AgSn4Se5 (I4/m)

The starting structure is a calculated one from the Alexandria database (agm003659543).

We optimised the atoms and lattice with plane-wave r2SCAN in our DFT code, keeping the symmetry. For comparison we relaxed it with PBEsol (our DFT code) and the machine-learned potential PET-OMAD-S.

Computing times, on virtual CPUs of a shared AMD EPYC server
Method | k-points | One run
r2SCAN (our DFT code) | 6×6×6 | 97 s on 1 CPU
r2SCAN (VASP) | 6×6×6 | not given
PBEsol (our DFT code) | 6×6×6 | 53 s on 1 CPU
r2SCAN+SOC (our DFT code) | 6×6×6 | 2.1 min on 2 CPUs
HSE06 (our DFT code) | 6×6×6 | 71 s on 12 CPUs
PET-OMAD-S | n/a | under 1 s on 1 CPU
One run is the wall time to compute the 10-atom cell from scratch, at fixed geometry with those k-points, plus any analysis of its bands, orbitals and charges, which differs between methods.

The density of states is a broadened average over interpolated bands, and can be 20% or more from the value at the Fermi level itself.

{"space_group": "I4/m (No. 87)", "abc_angstrom": [9.356, 9.356, 5.85], "angles": [90, 90, 90], "sites": [["Se", "2b", 0, 0, 0.5], ["Se", "8h", 0.2996, 0.0963, 0], ["Ag", "2a", 0, 0, 0], ["Sn", "8h", 0.2019, 0.4062, 0]]}

Property | Method and value
Formation energy (eV/atom) | r2SCAN gives −0.371, PBEsol gives −0.374, PET-OMAD-S gives −0.379
Volume per atom (Å³) | r2SCAN gives 25.60, PBEsol gives 24.69, PET-OMAD-S gives 24.59
Bulk modulus (GPa) | PBEsol gives 61, PET-OMAD-S gives 54
Density of states at E_F (states/eV per atom) | r2SCAN gives 0.30, PBEsol gives 0.35
Highest phonon at Γ (cm⁻¹) | PBEsol gives 133, PET-OMAD-S gives 133

It has no band gap in r2SCAN, and the states at the Fermi level are mainly Se p and Sn s. It has none in HSE06 either.

At 0 K, PBEsol finds no imaginary vibration at the zone centre, though PET-OMAD-S finds a vibration that is very soft or unstable.